Computed properties of PbSiGe2 (Pmm2)

This crystal was derived from SnSiGe2 (Pmm2; itself made from Si by substitution) by replacing Sn by Pb.

How was it computed?
The geometry is from PBEsol (GPAW, 550 eV cutoff) under symmetry constraints. Values from the machine-learned potential PET-OMat-S follow a separate relaxation.

Computing times, on virtual CPUs of a shared server
Method | k-points | One run
PBEsol (GPAW) | 9×9×6 | 91 s on 2 CPUs
MS2 (VASP) | 9×9×6 | not given
PET-OMat-S | n/a | under 1 s on 1 CPU
One run is the wall time to compute the 4-atom cell from scratch, at fixed geometry with those k-points, plus any analysis of its bands, orbitals and charges, which differs between methods.

The density of states is a broadened average over interpolated bands, and can be 20% or more from the value at the Fermi level itself. The orbitals' densities at the program's own Fermi level add up to more than the PBEsol density of states. Two such values in three are over 10% too low, and some by half.

Where are the atoms?
The crystal is orthorhombic (Pmm2). Its primitive cell in extended XYZ format, in Å:
4
Lattice="4.1507 0 0 0 4.1892 0 0 0 5.9853" pbc="T T T"
Si 0 2.095 1.354
Ge 2.075 0 4.64
Ge 2.075 2.095 0.028
Pb 0 0 2.956

What is known of its stability?
At 0 K, PBEsol finds no imaginary vibration at the zone centre. In PBEsol it is unstable against its elements.

What does the calculation predict?
Property | Method and value
Formation energy (eV/atom) | PBEsol gives 0.232, PET-OMat-S gives 0.239
Volume per atom (Å³) | PBEsol gives 26.02, PET-OMat-S gives 27.33
Bulk modulus (GPa) | PBEsol gives 57, PET-OMat-S gives 48
Density of states at E_F (states/eV per atom) | PBEsol gives 0.08
Shear modulus (GPa) | PBEsol gives 32, PET-OMat-S gives 27
Debye temperature from elasticity (K) | PBEsol gives 255, PET-OMat-S gives 238
Highest phonon at Γ (cm⁻¹) | PBEsol gives 342, PET-OMat-S gives 328

It has no band gap in PBEsol.